Relaxed structures: Zn2PN3

Superlattices of Zn2PN3 and Mg2PN3 were built with (001) interfaces. Each has n planes of Zn and then n of Mg, and n was varied. Each stands free: its atoms and lattice relaxed, so the two kinds of layer share one in-plane lattice. The two pure crystals are given unstrained, in the same structure.

MgZnPN3 (Cm), 1 + 1 superlattice, relaxed in PBEsol (VASP):
{"group": "Cm", "cell": {"a": 5.529, "b": 9.51, "c": 4.855, "beta": 90.42}, "sites": [["Mg", "4b", 0.3382, 0.3352, 0.9867], ["N", "2a", 0.1151, 0.5, 0.8392], ["N", "2a", 0.3822, 0, 0.3391], ["N", "4b", 0.1977, 0.1426, 0.9077], ["N", "4b", 0.3043, 0.3568, 0.4116], ["P", "2a", 0.1598, 0.5, 0.4923], ["P", "2a", 0.3385, 0, 0.9864], ["Zn", "4b", 0.162, 0.1644, 0.4949]]}

MgZnPN3 (Cm), 1 + 1 superlattice, relaxed in r2SCAN (VASP):
{"group": "Cm", "cell": {"a": 5.528, "b": 9.511, "c": 4.844, "beta": 90.35}, "sites": [["Mg", "4b", 0.3379, 0.3353, 0.986], ["N", "2a", 0.1144, 0.5, 0.8385], ["N", "2a", 0.384, 0, 0.3384], ["N", "4b", 0.1983, 0.1419, 0.9096], ["N", "4b", 0.3035, 0.3577, 0.4113], ["P", "2a", 0.1597, 0.5, 0.4919], ["P", "2a", 0.3389, 0, 0.9869], ["Zn", "4b", 0.1618, 0.1647, 0.4945]]}

MgZnPN3 (Cm), 2 + 2 superlattice, relaxed in HSE06 (VASP):
{"group": "Cm", "cell": {"a": 5.534, "b": 9.516, "c": 9.673, "beta": 90.1}, "sites": [["Mg", "4b", 0.166, 0.1632, 0.2408], ["Mg", "4b", 0.3381, 0.335, 0.4916], ["N", "2a", 0.1134, 0.5, 0.419], ["N", "2a", 0.1145, 0.5, 0.9191], ["N", "2a", 0.3835, 0, 0.6697], ["N", "2a", 0.3895, 0, 0.1679], ["N", "4b", 0.1964, 0.1425, 0.9585], ["N", "4b", 0.1989, 0.1411, 0.4524], ["N", "4b", 0.3015, 0.3581, 0.7035], ["N", "4b", 0.303, 0.3584, 0.2088], ["P", "2a", 0.1593, 0.5, 0.7437], ["P", "2a", 0.1609, 0.5, 0.2464], ["P", "2a", 0.3372, 0, 0.4931], ["P", "2a", 0.3423, 0, 0.9959], ["Zn", "4b", 0.1585, 0.1659, 0.7474], ["Zn", "4b", 0.3373, 0.3364, 0.9988]]}

MgZnPN3 (Cm), 2 + 2 superlattice, relaxed in PBEsol (VASP):
{"group": "Cm", "cell": {"a": 5.527, "b": 9.504, "c": 9.718, "beta": 90.15}, "sites": [["Mg", "4b", 0.1654, 0.1633, 0.2407], ["Mg", "4b", 0.3386, 0.3349, 0.493], ["N", "2a", 0.1158, 0.5, 0.4191], ["N", "2a", 0.1173, 0.5, 0.9203], ["N", "2a", 0.3812, 0, 0.6708], ["N", "2a", 0.3867, 0, 0.1679], ["N", "4b", 0.1945, 0.144, 0.9572], ["N", "4b", 0.1982, 0.1421, 0.4515], ["N", "4b", 0.3034, 0.3575, 0.207], ["N", "4b", 0.3036, 0.3567, 0.7038], ["P", "2a", 0.1606, 0.5, 0.7443], ["P", "2a", 0.161, 0.5, 0.2458], ["P", "2a", 0.3368, 0, 0.4929], ["P", "2a", 0.3412, 0, 0.9956], ["Zn", "4b", 0.1589, 0.166, 0.7485], ["Zn", "4b", 0.3372, 0.3364, 0.9993]]}

MgZnPN3 (Cm), 2 + 2 superlattice, relaxed in r2SCAN (VASP):
{"group": "Cm", "cell": {"a": 5.527, "b": 9.508, "c": 9.688, "beta": 90.11}, "sites": [["Mg", "4b", 0.1657, 0.1633, 0.2406], ["Mg", "4b", 0.3381, 0.3348, 0.4921], ["N", "2a", 0.1147, 0.5, 0.4192], ["N", "2a", 0.1158, 0.5, 0.9197], ["N", "2a", 0.3822, 0, 0.6702], ["N", "2a", 0.3881, 0, 0.1682], ["N", "4b", 0.1958, 0.143, 0.9581], ["N", "4b", 0.1985, 0.1415, 0.4519], ["N", "4b", 0.3023, 0.3576, 0.7034], ["N", "4b", 0.3032, 0.3581, 0.2081], ["P", "2a", 0.1598, 0.5, 0.7439], ["P", "2a", 0.1613, 0.5, 0.2463], ["P", "2a", 0.3366, 0, 0.4929], ["P", "2a", 0.342, 0, 0.996], ["Zn", "4b", 0.1587, 0.1661, 0.748], ["Zn", "4b", 0.3375, 0.3362, 0.9989]]}

Mg2PN3 (Cmc21), relaxed in HSE06 (VASP):
{"group": "Cmc2_1", "cell": {"a": 9.701, "b": 5.641, "c": 4.692}, "sites": [["Mg", "8b", 0.1633, 0.166, 0.5284], ["N", "4a", 0, 0.3911, 0.6528], ["N", "8b", 0.1402, 0.1974, 0.0775], ["P", "4a", 0, 0.3386, 0.0061]]}

Mg2PN3 (Cmc21), relaxed in PBEsol (VASP):
{"group": "Cmc2_1", "cell": {"a": 9.733, "b": 5.664, "c": 4.705}, "sites": [["Mg", "8b", 0.1633, 0.1661, 0.5286], ["N", "4a", 0, 0.3901, 0.6513], ["N", "8b", 0.1408, 0.1965, 0.0779], ["P", "4a", 0, 0.338, 0.0064]]}
